Crystal record: Sc4PS4 (I4/m)

The starting structure is a calculated one from the Alexandria database (agm006044554).

The geometry is from r2SCAN (our DFT code, 500 eV cutoff) under symmetry constraints. Values from PBEsol (our DFT code) and the machine-learned potential MACE-MPA-0 follow a separate relaxation.

Computing times, on virtual CPUs of a shared AMD EPYC server
Method | k-points | One run
r2SCAN (our DFT code) | 7×7×7 | 44 s on 1 CPU
r2SCAN (VASP) | 7×7×7 | not given
PBEsol (our DFT code) | 7×7×7 | 35 s on 1 CPU
r2SCAN (our DFT code, second run) | 7×7×7 | 42 s on 1 CPU
HSE06 (our DFT code) | 7×7×7 | 37 s on 8 CPUs
HSEsol (our DFT code) | 7×7×7 | 1.9 min on 8 CPUs
MACE-MPA-0 | n/a | under 1 s on 1 CPU
One run is the wall time to compute the 9-atom cell from scratch, at fixed geometry with those k-points, plus any analysis of its bands, orbitals and charges, which differs between methods.

The formation energy's elemental references include orthorhombic P and the S8 molecule. The density of states is a broadened average over interpolated bands, and can be 20% or more from the value at the Fermi level itself.

{"space_group": "I4/m (No. 87)", "abc_angstrom": [8.273, 8.273, 5.224], "angles": [90, 90, 90], "sites": [["P", "2a", 0, 0, 0], ["S", "8h", 0.399, 0.1924, 0], ["Sc", "8h", 0.0998, 0.2896, 0]]}

At 0 K, PBEsol finds no imaginary vibration at the zone centre.

Property | Method and value
Formation energy (eV/atom) | r2SCAN gives −2.059, PBEsol gives −1.865, MACE-MPA-0 gives −1.794
Volume per atom (Å³) | r2SCAN gives 19.86, PBEsol gives 19.06, MACE-MPA-0 gives 19.70
Bulk modulus (GPa) | PBEsol gives 81, MACE-MPA-0 gives 67
Density of states at E_F (states/eV per atom) | r2SCAN gives 0.28, PBEsol gives 0.26
Shear modulus (GPa) | PBEsol gives 55, MACE-MPA-0 gives 53
Debye temperature from elasticity (K) | PBEsol gives 505, MACE-MPA-0 gives 495
Highest phonon at Γ (cm⁻¹) | PBEsol gives 358, MACE-MPA-0 gives 340

It has no band gap in r2SCAN, and the states at the Fermi level are mainly Sc d. It has none in HSE06 or HSEsol either.